Computed properties of SrCaCo2O4 (I4/mmm)

SrCaCo2O4 was derived from SrCaFe2O4 (I4/mmm; itself made from SrFeO2 by substitution) by replacing Fe by Co.

Structure relaxed by PBE in the program Quantum ESPRESSO. Also run on that structure: PBE+U (VASP; U = 3 eV on Cr d, U = 5.3 eV on Fe d, U = 5 eV on Co d). Relaxed separately: the machine-learned potential SevenNet-0.

Computing times, on virtual CPUs of a shared server
Method | k-points | One run
PBE (Quantum ESPRESSO) | 9×9×9 | 1.7 min on 8 CPUs
PBE+U (VASP) | 9×9×9 | not given
SevenNet-0 | n/a | under 1 s on 1 CPU
One run is the wall time to compute the 8-atom cell from scratch, at fixed geometry with those k-points, plus any analysis of its bands, orbitals and charges, which differs between methods.

A machine-learned potential finds that this structure, once disturbed, distorts and gains at least 11 meV per atom. The density of states is a broadened average over interpolated bands, and can be 20% or more from the value at the Fermi level itself. PBE often misses the gap of magnetic compounds like this one. Bulk SrCaCo2O4 was computed with parallel spins. At its relaxed geometry under PBE, one antiparallel start ends about 415 meV per magnetic atom higher, and no other order was tried.

Formation energy (eV/atom): PBE gives −1.808
Spin moment per atom (μB): PBE gives 0.52, PBE+U gives 0.68
Volume per atom (Å³): PBE gives 12.58, SevenNet-0 gives 13.10
Bulk modulus (GPa): SevenNet-0 gives 92
Density of states at E_F (states/eV per atom): PBE gives 0.68, PBE+U gives 0.29

It has no band gap in PBE, and the states at the Fermi level are mainly Co d.

At 0 K, SevenNet-0 finds it unstable, with imaginary vibration at the zone centre (down to 151i cm⁻¹).

Tetragonal, I4/mmm (No. 139), with a = 5.424 Å, c = 6.840 Å
O 8f (1/4, 1/4, 1/4)
Ca 2b (0, 0, 1/2)
Co 4d (0, 1/2, 1/4)
Sr 2a (0, 0, 0)